Crystal record: WTiGe2Si2 (P4mm)

WTiGe2Si2 was modelled from WMoGe2Si2 (P4mm; itself made from WMoSi4 by substitution) by replacing Mo by Ti.

The geometry is from r2SCAN (VASP, 500 eV cutoff) under symmetry constraints. Values from PBEsol (VASP) and the machine-learned potential MACE-MPA-0 follow a separate relaxation.

Computing times, on virtual CPUs of a shared server
Method | k-points | One run
r2SCAN (VASP) | 12×12×5 | not given
r2SCAN (GPAW) | 12×12×5 | 2.9 min on 6 CPUs
PBEsol (VASP) | 12×12×5 | not given
LAK (VASP) | 12×12×5 | not given
MACE-MPA-0 | n/a | under 1 s on 1 CPU
One run is the wall time to compute the 6-atom cell from scratch, at fixed geometry with those k-points, plus any analysis of its bands, orbitals and charges, which differs between methods.

The density of states is a broadened average over interpolated bands, and can be 20% or more from the value at the Fermi level itself.

The crystal is tetragonal (P4mm). Its primitive cell in extended XYZ format, in Å:
6
Lattice="3.2589 0 0 0 -3.2589 0 0 0 -8.2223" pbc="T T T"
Si 0 0 -5.427
Si 1.629 -1.629 -1.393
Ge 1.629 -1.629 -6.829
Ge 0 0 -2.747
Ti 0 0 -0.025
W 1.629 -1.629 -4.135

Formation energy (eV/atom): r2SCAN gives −0.176, PBEsol gives −0.331, MACE-MPA-0 gives −0.232
Volume per atom (Å³): r2SCAN gives 14.55, PBEsol gives 14.39, MACE-MPA-0 gives 14.62
Bulk modulus (GPa): MACE-MPA-0 gives 140
Density of states at E_F (states/eV per atom): r2SCAN gives 0.32, PBEsol gives 0.34

It has no band gap in r2SCAN, and the states at the Fermi level are mainly Ti d and W d.

At 0 K, MACE-MPA-0 finds no imaginary vibration in a supercell of 24 atoms.